Relaxed structures: Th2SiGeO8

In Th2SiGeO8, one Ge atom in 4 was replaced by B, Al or In. All runs used one cell of 48 atoms, in which the atoms and the lattice relaxed.

B substituting for Ge in Th2SiGeO8 (I-4m2), 1 in 4, spin-polarized, relaxed in r2SCAN:
{"group": "I-42m", "cell": {"a": 10.151, "c": 12.732}, "sites": [["B", "2a", 0, 0, 0], ["Ge", "2b", 0, 0, 0.5], ["Ge", "4d", 0, 0.5, 0.25], ["O", "8i", 0.0825, 0.0825, 0.0709], ["O", "8i", 0.0918, 0.0918, 0.5909], ["O", "8i", 0.1608, 0.1608, 0.2874], ["O", "8i", 0.1633, 0.1633, 0.7913], ["O", "16j", 0.0887, 0.4047, 0.1604], ["O", "16j", 0.1584, 0.3346, 0.4534], ["Si", "8i", 0.2479, 0.2479, 0.3713], ["Th", "4c", 0, 0.5, 0], ["Th", "4e", 0, 0, 0.2416], ["Th", "8i", 0.2477, 0.2477, 0.1195]]}

B substituting for Ge in Th2SiGeO8 (I-4m2), 1 in 4, spin-polarized, relaxed in PBEsol:
{"group": "I-42m", "cell": {"a": 10.118, "c": 12.679}, "sites": [["B", "2a", 0, 0, 0], ["Ge", "2b", 0, 0, 0.5], ["Ge", "4d", 0, 0.5, 0.25], ["O", "8i", 0.0829, 0.0829, 0.0715], ["O", "8i", 0.0923, 0.0923, 0.592], ["O", "8i", 0.1603, 0.1603, 0.2864], ["O", "8i", 0.1629, 0.1629, 0.7903], ["O", "16j", 0.0888, 0.4038, 0.1594], ["O", "16j", 0.1578, 0.3351, 0.4541], ["Si", "8i", 0.2478, 0.2478, 0.3711], ["Th", "4c", 0, 0.5, 0], ["Th", "4e", 0, 0, 0.2415], ["Th", "8i", 0.2472, 0.2472, 0.1193]]}

Al substituting for Ge in Th2SiGeO8 (I-4m2), 1 in 4, relaxed in r2SCAN:
{"group": "I-42m", "cell": {"a": 10.172, "c": 12.905}, "sites": [["Al", "2a", 0, 0, 0], ["Ge", "2b", 0, 0, 0.5], ["Ge", "4d", 0, 0.5, 0.25], ["O", "8i", 0.0907, 0.0907, 0.0919], ["O", "8i", 0.0917, 0.0917, 0.5896], ["O", "8i", 0.1623, 0.1623, 0.2941], ["O", "8i", 0.1636, 0.1636, 0.7927], ["O", "16j", 0.0909, 0.4084, 0.1606], ["O", "16j", 0.1619, 0.3377, 0.9566], ["Si", "8i", 0.2499, 0.2499, 0.3757], ["Th", "4c", 0, 0.5, 0], ["Th", "4e", 0, 0, 0.247], ["Th", "8i", 0.2472, 0.2472, 0.1246]]}

Al substituting for Ge in Th2SiGeO8 (I-4m2), 1 in 4, relaxed in PBEsol:
{"group": "I-42m", "cell": {"a": 10.139, "c": 12.855}, "sites": [["Al", "2a", 0, 0, 0], ["Ge", "2b", 0, 0, 0.5], ["Ge", "4d", 0, 0.5, 0.25], ["O", "8i", 0.0911, 0.0911, 0.0928], ["O", "8i", 0.0921, 0.0921, 0.5906], ["O", "8i", 0.1618, 0.1618, 0.2931], ["O", "8i", 0.1632, 0.1632, 0.7916], ["O", "16j", 0.0913, 0.4079, 0.1596], ["O", "16j", 0.1613, 0.3381, 0.9575], ["Si", "8i", 0.2499, 0.2499, 0.3756], ["Th", "4c", 0, 0.5, 0], ["Th", "4e", 0, 0, 0.2471], ["Th", "8i", 0.2472, 0.2472, 0.1246]]}

In substituting for Ge in Th2SiGeO8 (I-4m2), 1 in 4, spin-polarized, relaxed in r2SCAN:
{"group": "I-42m", "cell": {"a": 10.217, "c": 13.05}, "sites": [["Ge", "2b", 0, 0, 0.5], ["Ge", "4d", 0, 0.5, 0.25], ["In", "2a", 0, 0, 0], ["O", "8i", 0.0916, 0.0916, 0.588], ["O", "8i", 0.0978, 0.0978, 0.1096], ["O", "8i", 0.1621, 0.1621, 0.796], ["O", "8i", 0.1644, 0.1644, 0.3013], ["O", "16j", 0.0871, 0.4063, 0.6608], ["O", "16j", 0.1581, 0.3331, 0.9605], ["Si", "8i", 0.2476, 0.2476, 0.8801], ["Th", "4c", 0, 0.5, 0], ["Th", "4e", 0, 0, 0.2532], ["Th", "8i", 0.2499, 0.2499, 0.1305]]}

In substituting for Ge in Th2SiGeO8 (I-4m2), 1 in 4, spin-polarized, relaxed in PBEsol:
{"group": "I-42m", "cell": {"a": 10.182, "c": 12.994}, "sites": [["Ge", "2b", 0, 0, 0.5], ["Ge", "4d", 0, 0.5, 0.25], ["In", "2a", 0, 0, 0], ["O", "8i", 0.0921, 0.0921, 0.5891], ["O", "8i", 0.098, 0.098, 0.1099], ["O", "8i", 0.1616, 0.1616, 0.795], ["O", "8i", 0.1639, 0.1639, 0.3], ["O", "16j", 0.0875, 0.4058, 0.6598], ["O", "16j", 0.1578, 0.3338, 0.9614], ["Si", "8i", 0.2476, 0.2476, 0.88], ["Th", "4c", 0, 0.5, 0], ["Th", "4e", 0, 0, 0.2531], ["Th", "8i", 0.2499, 0.2499, 0.1304]]}
